Relaxed structures: LiPVO4F

In LiPVO4F, one P atom in 4 was replaced by Ge or Sn. All runs used one cell of 32 atoms, in which the atoms and the lattice relaxed.

LiPVO4F (P-1), spin-polarized, relaxed in r2SCAN:
{"group": "P-1", "cell": {"a": 5.157, "b": 5.3, "c": 7.271, "alpha": 106.75, "beta": 108.89, "gamma": 98.02}, "sites": [["F", "2i", 0.1351, 0.9305, 0.2649], ["Li", "2i", 0.2677, 0.6178, 0.1892], ["O", "2i", 0.1239, 0.6623, 0.8881], ["O", "2i", 0.2485, 0.785, 0.609], ["O", "2i", 0.3098, 0.3402, 0.6577], ["O", "2i", 0.3681, 0.2423, 0.0786], ["P", "2i", 0.3216, 0.6405, 0.7647], ["V", "1a", 0, 0, 0], ["V", "1b", 0, 0, 0.5]]}

LiPVO4F (P-1), spin-polarized, relaxed in HISS:
{"group": "P-1", "cell": {"a": 5.149, "b": 5.285, "c": 7.296, "alpha": 106.89, "beta": 108.95, "gamma": 97.64}, "sites": [["F", "2i", 0.1298, 0.929, 0.2633], ["Li", "2i", 0.2697, 0.6183, 0.1861], ["O", "2i", 0.1312, 0.6673, 0.8907], ["O", "2i", 0.2454, 0.7832, 0.6111], ["O", "2i", 0.3066, 0.3394, 0.6597], ["O", "2i", 0.3671, 0.2455, 0.0851], ["P", "2i", 0.3227, 0.6398, 0.7647], ["V", "1a", 0, 0, 0], ["V", "1b", 0, 0, 0.5]]}

Ge substituting for P in LiPVO4F (P-1), 1 in 4, spin-polarized, relaxed in r2SCAN:
32
Lattice="-4.4385 -5.2474 0.0381 2.8143 -2.5123 6.4348 -3.1186 2.7785 6.428" pbc="T T T"
F 0.051 -1.047 1.688
O -2.159 -2.638 2.206
V -1.136 -1.247 3.224
O -5.101 -2.535 3.656
O 0.032 -2.71 3.796
O -0.097 -0.047 4.168
F -2.425 -1.464 4.728
Ge -5.103 -3.773 4.868
P 0.109 -3.78 4.881
Li -3.61 0.001 5.238
Li -2.772 -5.263 5.299
O -1.246 -3.935 5.609
O -2.136 1.266 5.743
O 1.193 -3.475 5.928
O -3.805 -3.524 6.023
V -2.369 -2.506 6.42
V 2.792 -2.52 6.423
O -6.003 -1.474 6.96
O -0.822 -1.473 6.966
O -2.784 -6.253 7.226
O -3.537 -0.993 7.153
Li -1.927 0.287 7.651
P -4.864 -1.183 7.949
P 0.321 -1.196 7.97
F -2.254 -3.44 8.136
Li -1.312 -5.066 8.329
O -4.558 -5.11 8.646
O -4.733 -2.3 8.979
O 0.47 -2.308 9.008
V -3.55 -3.705 9.642
O -2.566 -2.348 10.701
F -4.8 -3.963 11.184

Ge substituting for P in LiPVO4F (P-1), 1 in 4, spin-polarized, relaxed in PBEsol:
32
Lattice="-4.4457 -5.2418 0.0306 2.836 -2.515 6.4234 -3.1146 2.777 6.4025" pbc="T T T"
F 0.026 -1.039 1.668
O -2.168 -2.628 2.19
V -1.135 -1.247 3.21
O -5.102 -2.515 3.622
O 0.034 -2.718 3.758
O -0.087 -0.067 4.157
F -2.405 -1.48 4.709
Ge -5.104 -3.769 4.837
P 0.118 -3.777 4.861
Li -3.605 0.001 5.202
Li -2.77 -5.252 5.295
O -1.226 -3.936 5.618
O -2.136 1.262 5.729
O 1.226 -3.455 5.892
O -3.782 -3.532 5.982
V -2.36 -2.499 6.4
V 2.813 -2.526 6.411
O -6.018 -1.501 6.952
O -0.819 -1.467 6.969
O -3.539 -0.994 7.106
O -2.766 -6.248 7.196
Li -1.915 0.279 7.622
P -4.859 -1.187 7.924
P 0.344 -1.193 7.96
F -2.268 -3.422 8.116
Li -1.297 -5.063 8.271
O -4.539 -5.085 8.622
O -4.711 -2.301 8.969
O 0.495 -2.299 9.015
V -3.533 -3.704 9.614
O -2.549 -2.363 10.672
F -4.754 -3.978 11.151

Ge substituting for P in LiPVO4F (P-1), 1 in 4, spin-polarized, relaxed in HSE06:
32
Lattice="-4.4307 -5.2944 0.0626 2.7808 -2.5406 6.4595 -3.1262 2.7846 6.4624" pbc="T T T"
F 0.063 -1.037 1.71
O -2.154 -2.681 2.255
V -1.124 -1.275 3.256
O -5.116 -2.586 3.671
O 0.043 -2.74 3.858
O -0.055 -0.036 4.253
F -2.407 -1.467 4.844
Ge -5.141 -3.833 4.859
P 0.089 -3.826 4.915
Li -2.746 -5.377 5.214
Li -3.644 0.019 5.343
O -1.289 -3.947 5.625
O -2.115 1.279 5.791
O 1.172 -3.576 5.97
O -3.797 -3.385 5.996
V -2.399 -2.547 6.459
V 2.759 -2.547 6.454
O -0.882 -1.601 7.046
O -6.01 -1.473 7.023
O -2.847 -6.345 7.234
O -3.533 -1.036 7.244
Li -1.974 0.297 7.732
P -4.881 -1.212 8.02
P 0.289 -1.23 8.004
F -2.292 -3.507 8.124
Li -1.327 -5.14 8.402
O -4.593 -5.167 8.625
O -4.767 -2.348 9.025
O 0.474 -2.288 9.078
V -3.591 -3.757 9.685
O -2.632 -2.393 10.764
F -4.823 -4.059 11.241

Ge substituting for P in LiPVO4F (P-1), 1 in 4, spin-polarized, relaxed in HISS:
32
Lattice="-4.5326 -5.2684 0.0179 2.8491 -2.4762 6.4851 -3.088 2.7326 6.4456" pbc="T T T"
F -0.019 -1.095 1.699
O -2.152 -2.618 2.216
V -1.165 -1.25 3.229
O -5.157 -2.61 3.661
O -0.04 -2.685 3.82
O -0.292 -0.086 4.099
F -2.429 -1.484 4.687
Ge -5.126 -3.776 4.901
P 0.123 -3.763 4.887
Li -3.622 0.006 5.265
Li -2.637 -5.201 5.554
O -1.174 -3.904 5.68
O 1.265 -3.453 5.845
O -2.042 1.27 5.796
O -3.762 -3.677 5.919
V -2.368 -2.516 6.444
V 2.814 -2.475 6.481
O -0.845 -1.418 7.036
O -6.117 -1.488 7.081
O -3.636 -1.066 7.109
O -2.892 -6.303 7.254
Li -1.834 0.286 7.63
P -4.91 -1.225 7.966
P 0.316 -1.208 8.011
F -2.298 -3.489 8.146
Li -1.297 -5.046 8.441
O -4.594 -5.169 8.721
O 0.467 -2.371 8.985
O -4.75 -2.322 8.99
V -3.578 -3.728 9.671
O -2.563 -2.356 10.698
F -4.796 -3.943 11.268

Sn substituting for P in LiPVO4F (P-1), 1 in 4, spin-polarized, relaxed in r2SCAN:
32
Lattice="-4.4147 -5.4236 0.1594 2.7196 -2.6762 6.3909 -3.2126 2.817 6.4156" pbc="T T T"
V -0.048 -0.053 0.013
F 0.018 -1.125 1.737
O -2.193 -2.783 2.212
V -1.118 -1.425 3.267
O -0.005 -2.961 3.815
O -0.032 -0.306 4.281
Sn -5.368 -4.036 4.667
F -2.437 -1.57 4.789
P 0.009 -3.973 4.946
Li -2.732 -5.651 5.307
Li -3.778 -0.148 5.404
O -1.392 -4.118 5.613
O -2.375 1.186 5.805
O -3.886 -3.506 6.022
O 1.001 -3.624 6.061
V -2.501 -2.669 6.43
O -6.061 -1.653 6.984
O -0.9 -1.726 7.065
O -3.615 -1.123 7.232
O -2.848 -6.518 7.264
Li -2.084 0.228 7.669
P 0.261 -1.227 7.936
P -4.968 -1.314 8.003
F -2.359 -3.549 8.13
Li -1.401 -5.208 8.233
O -4.629 -5.272 8.584
O -4.856 -2.422 9.049
O 0.561 -2.167 9.154
V -3.655 -3.851 9.66
O -2.333 -5.137 9.999
O -2.734 -2.526 10.827
F -4.892 -4.331 11.206

Sn substituting for P in LiPVO4F (P-1), 1 in 4, spin-polarized, relaxed in PBEsol:
32
Lattice="-4.4481 -5.3851 0.1377 2.75 -2.6395 6.3931 -3.2079 2.7989 6.4092" pbc="T T T"
F -0.018 -1.11 1.691
O -2.222 -2.742 2.168
V -1.137 -1.396 3.235
O -0.056 -2.939 3.734
O -0.033 -0.345 4.233
Sn -5.34 -3.994 4.71
F -2.436 -1.581 4.744
P 0.014 -3.916 4.91
Li -3.749 -0.177 5.312
Li -2.792 -5.51 5.379
O -1.35 -4.086 5.636
O -2.395 1.181 5.798
O -3.851 -3.611 6.021
O 1.037 -3.485 5.977
V 2.7 -2.685 6.396
V -2.48 -2.633 6.423
O -6.095 -1.689 6.983
O -0.884 -1.66 7.077
O -3.642 -1.108 7.163
O -2.836 -6.447 7.276
Li -2.065 0.202 7.667
P -4.974 -1.3 7.968
P 0.292 -1.215 7.966
Li -1.413 -5.138 8.213
F -2.382 -3.48 8.159
O -4.631 -5.225 8.637
O -4.823 -2.396 9.039
O 0.586 -2.189 9.165
V -3.658 -3.81 9.665
O -2.341 -5.048 10.001
O -2.7 -2.494 10.806
F -4.868 -4.25 11.206

Sn substituting for P in LiPVO4F (P-1), 1 in 4, spin-polarized, relaxed in HSE06:
32
Lattice="-4.4312 -5.437 0.1628 2.7215 -2.6788 6.4336 -3.2044 2.8044 6.4476" pbc="T T T"
V -0.049 -0.046 0.018
F 0.014 -1.138 1.738
O -2.186 -2.791 2.241
V -1.105 -1.444 3.29
O -0.011 -2.962 3.863
O -0.021 -0.29 4.281
Sn -5.389 -4.061 4.671
F -2.405 -1.573 4.85
P 0.007 -3.986 4.978
Li -2.747 -5.669 5.321
Li -3.796 -0.114 5.472
O -1.387 -4.115 5.654
O -2.345 1.198 5.832
O -3.87 -3.491 6.005
O 1.023 -3.655 6.071
V -2.512 -2.691 6.465
O -0.918 -1.751 7.146
O -6.088 -1.659 7.06
O -2.885 -6.566 7.313
O -3.63 -1.153 7.267
Li -2.059 0.227 7.683
P 0.252 -1.247 7.995
F -2.389 -3.593 8.148
P -4.974 -1.335 8.054
Li -1.403 -5.24 8.324
O -4.641 -5.299 8.635
O -4.856 -2.442 9.091
O 0.562 -2.174 9.216
V -3.664 -3.875 9.713
O -2.349 -5.177 10.054
O -2.745 -2.548 10.879
F -4.883 -4.345 11.289

Sn substituting for P in LiPVO4F (P-1), 1 in 4, spin-polarized, relaxed in HISS:
32
Lattice="-4.4188 -5.4174 0.164 2.7088 -2.667 6.4106 -3.1956 2.7925 6.4273" pbc="T T T"
F 0.018 -1.125 1.729
O -2.174 -2.775 2.224
V -1.104 -1.436 3.276
O -0.029 -2.957 3.857
O -0.022 -0.281 4.271
Sn -5.361 -4.046 4.67
F -2.396 -1.571 4.837
P -0.001 -3.975 4.965
Li -2.754 -5.643 5.311
Li -3.781 -0.107 5.447
O -1.387 -4.095 5.642
O -2.333 1.196 5.802
O 1.016 -3.643 6.043
O -3.86 -3.476 5.995
V -2.51 -2.68 6.446
V 2.659 -2.708 6.427
O -6.066 -1.655 7.039
O -0.916 -1.749 7.126
O -3.62 -1.152 7.242
O -2.886 -6.548 7.292
Li -2.052 0.229 7.637
P -4.959 -1.325 8.024
P 0.247 -1.249 7.969
F -2.391 -3.577 8.126
Li -1.406 -5.224 8.304
O -4.626 -5.287 8.607
O -4.836 -2.421 9.057
O 0.564 -2.168 9.182
V -3.665 -3.864 9.68
O -2.355 -5.173 10.024
O -2.755 -2.543 10.849
F -4.879 -4.332 11.251
